Relaxed structures: C12H4P2Se2

Hydrostatic pressure was applied to C12H4P2Se2. The atoms and the lattice relaxed at each pressure.

C12H4P2Se2 (P-1), relaxed in HSE06+D3 (VASP):
{"group": "P-1", "cell": {"a": 4.084, "b": 8.644, "c": 17.586, "alpha": 87.65, "beta": 85.64, "gamma": 86.16}, "sites": [["C", "2i", 0.0661, 0.8414, 0.2846], ["C", "2i", 0.125, 0.914, 0.1543], ["C", "2i", 0.1674, 0.9557, 0.2296], ["C", "2i", 0.2747, 0.085, 0.4013], ["C", "2i", 0.2926, 0.0923, 0.2482], ["C", "2i", 0.3316, 0.1433, 0.3252], ["C", "2i", 0.3594, 0.181, 0.4549], ["C", "2i", 0.4088, 0.6194, 0.9042], ["C", "2i", 0.4125, 0.2152, 0.196], ["C", "2i", 0.4573, 0.2435, 0.116], ["C", "2i", 0.462, 0.2879, 0.3188], ["C", "2i", 0.4867, 0.6679, 0.7608], ["H", "2i", 0.1724, 0.975, 0.4164], ["H", "2i", 0.3414, 0.1616, 0.516], ["H", "2i", 0.3445, 0.574, 0.961], ["H", "2i", 0.3932, 0.1642, 0.0745], ["P", "2i", 0.0442, 0.2917, 0.6602], ["P", "2i", 0.0629, 0.8557, 0.0752], ["Se", "2i", 0.325, 0.5073, 0.8203], ["Se", "2i", 0.4739, 0.6373, 0.5877]]}

C12H4P2Se2 (P-1), relaxed in rVV10 (Quantum ESPRESSO):
{"group": "P-1", "cell": {"a": 3.903, "b": 8.39, "c": 17.294, "alpha": 87.93, "beta": 85.82, "gamma": 84.44}, "sites": [["C", "2i", 0.0399, 0.8376, 0.2828], ["C", "2i", 0.1008, 0.9108, 0.1503], ["C", "2i", 0.1471, 0.9534, 0.227], ["C", "2i", 0.2565, 0.0849, 0.403], ["C", "2i", 0.2798, 0.0943, 0.2468], ["C", "2i", 0.3144, 0.1467, 0.3257], ["C", "2i", 0.338, 0.1828, 0.4595], ["C", "2i", 0.4018, 0.6132, 0.9086], ["C", "2i", 0.4057, 0.2195, 0.1941], ["C", "2i", 0.4456, 0.2974, 0.32], ["C", "2i", 0.4599, 0.2459, 0.1125], ["C", "2i", 0.496, 0.6582, 0.7608], ["H", "2i", 0.1562, 0.9697, 0.4171], ["H", "2i", 0.3213, 0.1611, 0.522], ["H", "2i", 0.3264, 0.5689, 0.9667], ["H", "2i", 0.4007, 0.1614, 0.0699], ["P", "2i", 0.0289, 0.8478, 0.0691], ["P", "2i", 0.0764, 0.3009, 0.6606], ["Se", "2i", 0.3252, 0.4916, 0.8219], ["Se", "2i", 0.4923, 0.6255, 0.5824]]}

C12H4P2Se2 (P-1), at 2 GPa, relaxed in HSE06+D3 (VASP):
{"group": "P-1", "cell": {"a": 3.791, "b": 8.229, "c": 16.947, "alpha": 87.15, "beta": 84.47, "gamma": 84.2}, "sites": [["C", "2i", 0.0451, 0.8408, 0.2827], ["C", "2i", 0.1111, 0.918, 0.1481], ["C", "2i", 0.1576, 0.9597, 0.2258], ["C", "2i", 0.2579, 0.0857, 0.404], ["C", "2i", 0.2901, 0.1004, 0.2455], ["C", "2i", 0.3202, 0.1509, 0.3256], ["C", "2i", 0.3351, 0.1845, 0.4605], ["C", "2i", 0.3746, 0.5982, 0.911], ["C", "2i", 0.4201, 0.2294, 0.1921], ["C", "2i", 0.4496, 0.3034, 0.3201], ["C", "2i", 0.4825, 0.2588, 0.1093], ["C", "2i", 0.4855, 0.6486, 0.7623], ["H", "2i", 0.1587, 0.9687, 0.4186], ["H", "2i", 0.2933, 0.5509, 0.9696], ["H", "2i", 0.3152, 0.1608, 0.5238], ["H", "2i", 0.425, 0.1755, 0.066], ["P", "2i", 0.0356, 0.8547, 0.0678], ["P", "2i", 0.0777, 0.2991, 0.6606], ["Se", "2i", 0.3105, 0.4803, 0.8236], ["Se", "2i", 0.4991, 0.6222, 0.5819]]}

C12H4P2Se2 (P-1), at 2 GPa, relaxed in rVV10 (Quantum ESPRESSO):
{"group": "P-1", "cell": {"a": 3.734, "b": 8.142, "c": 16.9, "alpha": 86.64, "beta": 84.61, "gamma": 82.87}, "sites": [["C", "2i", 0.0359, 0.8432, 0.2814], ["C", "2i", 0.1076, 0.9216, 0.1459], ["C", "2i", 0.1537, 0.9624, 0.224], ["C", "2i", 0.2508, 0.0855, 0.4042], ["C", "2i", 0.2908, 0.1046, 0.2445], ["C", "2i", 0.3167, 0.1535, 0.3255], ["C", "2i", 0.3229, 0.1834, 0.4626], ["C", "2i", 0.3601, 0.5907, 0.913], ["C", "2i", 0.4257, 0.2346, 0.1913], ["C", "2i", 0.4484, 0.3087, 0.3204], ["C", "2i", 0.4803, 0.6422, 0.762], ["C", "2i", 0.4926, 0.2649, 0.1078], ["H", "2i", 0.152, 0.9658, 0.418], ["H", "2i", 0.2739, 0.5428, 0.9723], ["H", "2i", 0.3019, 0.1571, 0.5266], ["H", "2i", 0.435, 0.1805, 0.0641], ["P", "2i", 0.0276, 0.8542, 0.0649], ["P", "2i", 0.094, 0.2994, 0.6605], ["Se", "2i", 0.2989, 0.4693, 0.8239], ["Se", "2i", 0.4947, 0.3827, 0.421]]}

C12H4P2Se2 (P-1), at 2 GPa, relaxed in r2SCAN+D3(BJ) (our DFT code):
{"group": "P-1", "cell": {"a": 3.733, "b": 8.143, "c": 16.905, "alpha": 86.94, "beta": 84.4, "gamma": 82.98}, "sites": [["C", "2i", 0.0367, 0.8416, 0.2813], ["C", "2i", 0.1062, 0.9195, 0.1467], ["C", "2i", 0.1538, 0.9601, 0.2244], ["C", "2i", 0.2542, 0.0831, 0.4035], ["C", "2i", 0.2902, 0.1013, 0.2447], ["C", "2i", 0.3174, 0.1503, 0.3253], ["C", "2i", 0.3272, 0.1816, 0.4612], ["C", "2i", 0.3692, 0.5942, 0.9114], ["C", "2i", 0.4223, 0.2311, 0.1917], ["C", "2i", 0.4463, 0.305, 0.3203], ["C", "2i", 0.4849, 0.646, 0.7618], ["C", "2i", 0.4875, 0.2613, 0.1088], ["H", "2i", 0.1577, 0.9645, 0.4175], ["H", "2i", 0.284, 0.5465, 0.97], ["H", "2i", 0.3075, 0.1561, 0.5245], ["H", "2i", 0.432, 0.1776, 0.0653], ["P", "2i", 0.0272, 0.8542, 0.0661], ["P", "2i", 0.0917, 0.2992, 0.6612], ["Se", "2i", 0.3094, 0.4753, 0.8231], ["Se", "2i", 0.4923, 0.3782, 0.4196]]}

C12H4P2Se2 (P-1), at 4 GPa, relaxed in rVV10 (Quantum ESPRESSO):
{"group": "P-1", "cell": {"a": 3.637, "b": 7.964, "c": 16.669, "alpha": 91.22, "beta": 95.18, "gamma": 98.72}, "sites": [["C", "2i", 0.2318, 0.0781, 0.144], ["C", "2i", 0.2391, 0.1808, 0.5363], ["C", "2i", 0.2591, 0.3127, 0.6793], ["C", "2i", 0.2654, 0.3633, 0.7625], ["C", "2i", 0.2788, 0.4155, 0.9149], ["C", "2i", 0.2901, 0.1581, 0.2809], ["C", "2i", 0.3589, 0.0388, 0.2226], ["C", "2i", 0.361, 0.0809, 0.5957], ["C", "2i", 0.378, 0.153, 0.6748], ["C", "2i", 0.3983, 0.2374, 0.8102], ["C", "2i", 0.4074, 0.2684, 0.8944], ["C", "2i", 0.4805, 0.1043, 0.7568], ["H", "2i", 0.1913, 0.152, 0.4719], ["H", "2i", 0.2435, 0.4638, 0.9747], ["H", "2i", 0.4336, 0.9563, 0.5825], ["H", "2i", 0.4951, 0.8173, 0.0611], ["P", "2i", 0.0578, 0.1445, 0.0632], ["P", "2i", 0.1996, 0.2994, 0.3396], ["Se", "2i", 0.1239, 0.3874, 0.5772], ["Se", "2i", 0.1434, 0.5397, 0.8246]]}

C12H4P2Se2 (P-1), at 4 GPa, relaxed in r2SCAN+D3(BJ) (our DFT code):
{"group": "P-1", "cell": {"a": 3.628, "b": 7.938, "c": 16.609, "alpha": 91.35, "beta": 94.66, "gamma": 98.66}, "sites": [["C", "2i", 0.2296, 0.0745, 0.1442], ["C", "2i", 0.2391, 0.18, 0.5372], ["C", "2i", 0.2659, 0.3136, 0.6791], ["C", "2i", 0.2724, 0.3656, 0.7622], ["C", "2i", 0.2842, 0.4201, 0.9136], ["C", "2i", 0.2844, 0.1552, 0.2807], ["C", "2i", 0.3545, 0.0355, 0.2227], ["C", "2i", 0.3621, 0.0805, 0.5961], ["C", "2i", 0.3827, 0.1539, 0.6748], ["C", "2i", 0.4038, 0.2405, 0.8098], ["C", "2i", 0.4119, 0.2727, 0.8938], ["C", "2i", 0.4854, 0.1066, 0.7566], ["H", "2i", 0.1882, 0.15, 0.4735], ["H", "2i", 0.2476, 0.4694, 0.9728], ["H", "2i", 0.4305, 0.956, 0.5829], ["H", "2i", 0.4924, 0.8117, 0.0618], ["P", "2i", 0.066, 0.1407, 0.0635], ["P", "2i", 0.1947, 0.2964, 0.339], ["Se", "2i", 0.1307, 0.3855, 0.578], ["Se", "2i", 0.1525, 0.5408, 0.8237]]}
